Relaxed structures: Ti3Cu4

A uniaxial stress strained Ti3Cu4 along [001]. Positive strain is tensile. The atoms and the rest of the lattice relaxed, so that the only stress is the imposed one.

Ti3Cu4 (I4/mmm), -1% uniaxial strain along [001], spin-polarized, relaxed in r2SCAN:
{"group": "I4/mmm", "cell": {"a": 3.125, "c": 19.578}, "sites": [["Cu", "4e", 0, 0, 0.1344], ["Cu", "4e", 0, 0, 0.4296], ["Ti", "2a", 0, 0, 0], ["Ti", "4e", 0, 0, 0.293]]}

Ti3Cu4 (I4/mmm), -1% uniaxial strain along [001], spin-polarized, relaxed in PBEsol:
{"group": "I4/mmm", "cell": {"a": 3.111, "c": 19.398}, "sites": [["Cu", "4e", 0, 0, 0.1347], ["Cu", "4e", 0, 0, 0.4299], ["Ti", "2a", 0, 0, 0], ["Ti", "4e", 0, 0, 0.2928]]}

Ti3Cu4 (I4/mmm), -1% uniaxial strain along [001], spin-polarized, relaxed in HSE06:
{"group": "I4/mmm", "cell": {"a": 3.125, "c": 19.838}, "sites": [["Cu", "4e", 0, 0, 0.1348], ["Cu", "4e", 0, 0, 0.4293], ["Ti", "2a", 0, 0, 0], ["Ti", "4e", 0, 0, 0.292]]}

Ti3Cu4 (I4/mmm), -1% uniaxial strain along [001], spin-polarized, relaxed in HISS:
{"group": "I4/mmm", "cell": {"a": 3.109, "c": 19.912}, "sites": [["Cu", "4e", 0, 0, 0.135], ["Cu", "4e", 0, 0, 0.4286], ["Ti", "2a", 0, 0, 0], ["Ti", "4e", 0, 0, 0.2917]]}

Ti3Cu4 (I4/mmm), -0.5% uniaxial strain along [001], spin-polarized, relaxed in r2SCAN:
{"group": "I4/mmm", "cell": {"a": 3.12, "c": 19.677}, "sites": [["Cu", "4e", 0, 0, 0.1343], ["Cu", "4e", 0, 0, 0.4295], ["Ti", "2a", 0, 0, 0], ["Ti", "4e", 0, 0, 0.293]]}

Ti3Cu4 (I4/mmm), -0.5% uniaxial strain along [001], spin-polarized, relaxed in PBEsol:
{"group": "I4/mmm", "cell": {"a": 3.105, "c": 19.496}, "sites": [["Cu", "4e", 0, 0, 0.1346], ["Cu", "4e", 0, 0, 0.4298], ["Ti", "2a", 0, 0, 0], ["Ti", "4e", 0, 0, 0.2928]]}

Ti3Cu4 (I4/mmm), -0.5% uniaxial strain along [001], spin-polarized, relaxed in HSE06:
{"group": "I4/mmm", "cell": {"a": 3.12, "c": 19.938}, "sites": [["Cu", "4e", 0, 0, 0.1347], ["Cu", "4e", 0, 0, 0.4292], ["Ti", "2a", 0, 0, 0], ["Ti", "4e", 0, 0, 0.2919]]}

Ti3Cu4 (I4/mmm), -0.5% uniaxial strain along [001], spin-polarized, relaxed in HISS:
{"group": "I4/mmm", "cell": {"a": 3.104, "c": 20.012}, "sites": [["Cu", "4e", 0, 0, 0.135], ["Cu", "4e", 0, 0, 0.4285], ["Ti", "2a", 0, 0, 0], ["Ti", "4e", 0, 0, 0.2917]]}

Ti3Cu4 (I4/mmm), +0.5% uniaxial strain along [001], spin-polarized, relaxed in r2SCAN:
{"group": "I4/mmm", "cell": {"a": 3.109, "c": 19.875}, "sites": [["Cu", "4e", 0, 0, 0.1341], ["Cu", "4e", 0, 0, 0.4294], ["Ti", "2a", 0, 0, 0], ["Ti", "4e", 0, 0, 0.2929]]}

Ti3Cu4 (I4/mmm), +0.5% uniaxial strain along [001], spin-polarized, relaxed in PBEsol:
{"group": "I4/mmm", "cell": {"a": 3.095, "c": 19.692}, "sites": [["Cu", "4e", 0, 0, 0.1343], ["Cu", "4e", 0, 0, 0.4296], ["Ti", "2a", 0, 0, 0], ["Ti", "4e", 0, 0, 0.2928]]}

Ti3Cu4 (I4/mmm), +0.5% uniaxial strain along [001], spin-polarized, relaxed in HSE06:
{"group": "I4/mmm", "cell": {"a": 3.109, "c": 20.138}, "sites": [["Cu", "4e", 0, 0, 0.1346], ["Cu", "4e", 0, 0, 0.4291], ["Ti", "2a", 0, 0, 0], ["Ti", "4e", 0, 0, 0.2918]]}

Ti3Cu4 (I4/mmm), +0.5% uniaxial strain along [001], spin-polarized, relaxed in HISS:
{"group": "I4/mmm", "cell": {"a": 3.094, "c": 20.213}, "sites": [["Cu", "4e", 0, 0, 0.1349], ["Cu", "4e", 0, 0, 0.4284], ["Ti", "2a", 0, 0, 0], ["Ti", "4e", 0, 0, 0.2916]]}

Ti3Cu4 (I4/mmm), +1% uniaxial strain along [001], spin-polarized, relaxed in r2SCAN:
{"group": "I4/mmm", "cell": {"a": 3.104, "c": 19.973}, "sites": [["Cu", "4e", 0, 0, 0.134], ["Cu", "4e", 0, 0, 0.4293], ["Ti", "2a", 0, 0, 0], ["Ti", "4e", 0, 0, 0.2929]]}

Ti3Cu4 (I4/mmm), +1% uniaxial strain along [001], spin-polarized, relaxed in PBEsol:
{"group": "I4/mmm", "cell": {"a": 3.089, "c": 19.79}, "sites": [["Cu", "4e", 0, 0, 0.1342], ["Cu", "4e", 0, 0, 0.4296], ["Ti", "2a", 0, 0, 0], ["Ti", "4e", 0, 0, 0.2928]]}

Ti3Cu4 (I4/mmm), +1% uniaxial strain along [001], spin-polarized, relaxed in HSE06:
{"group": "I4/mmm", "cell": {"a": 3.104, "c": 20.238}, "sites": [["Cu", "4e", 0, 0, 0.1345], ["Cu", "4e", 0, 0, 0.429], ["Ti", "2a", 0, 0, 0], ["Ti", "4e", 0, 0, 0.2918]]}

Ti3Cu4 (I4/mmm), +1% uniaxial strain along [001], spin-polarized, relaxed in HISS:
{"group": "I4/mmm", "cell": {"a": 3.09, "c": 20.314}, "sites": [["Cu", "4e", 0, 0, 0.1348], ["Cu", "4e", 0, 0, 0.4283], ["Ti", "2a", 0, 0, 0], ["Ti", "4e", 0, 0, 0.2915]]}

Ti3Cu4 (I4/mmm), +1% uniaxial strain along [001], other dimensions held, spin-polarized, relaxed in r2SCAN:
{"group": "I4/mmm", "cell": {"a": 3.114, "c": 19.973}, "sites": [["Cu", "4e", 0, 0, 0.134], ["Cu", "4e", 0, 0, 0.4294], ["Ti", "2a", 0, 0, 0], ["Ti", "4e", 0, 0, 0.2929]]}

Ti3Cu4 (I4/mmm), +1% uniaxial strain along [001], other dimensions held, spin-polarized, relaxed in PBEsol:
{"group": "I4/mmm", "cell": {"a": 3.1, "c": 19.79}, "sites": [["Cu", "4e", 0, 0, 0.1342], ["Cu", "4e", 0, 0, 0.4297], ["Ti", "2a", 0, 0, 0], ["Ti", "4e", 0, 0, 0.2928]]}

Ti3Cu4 (I4/mmm), +1% uniaxial strain along [001], other dimensions held, spin-polarized, relaxed in HSE06:
{"group": "I4/mmm", "cell": {"a": 3.114, "c": 20.238}, "sites": [["Cu", "4e", 0, 0, 0.1345], ["Cu", "4e", 0, 0, 0.4291], ["Ti", "2a", 0, 0, 0], ["Ti", "4e", 0, 0, 0.2918]]}

Ti3Cu4 (I4/mmm), +1% uniaxial strain along [001], other dimensions held, spin-polarized, relaxed in HISS:
{"group": "I4/mmm", "cell": {"a": 3.099, "c": 20.314}, "sites": [["Cu", "4e", 0, 0, 0.1349], ["Cu", "4e", 0, 0, 0.4283], ["Ti", "2a", 0, 0, 0], ["Ti", "4e", 0, 0, 0.2915]]}
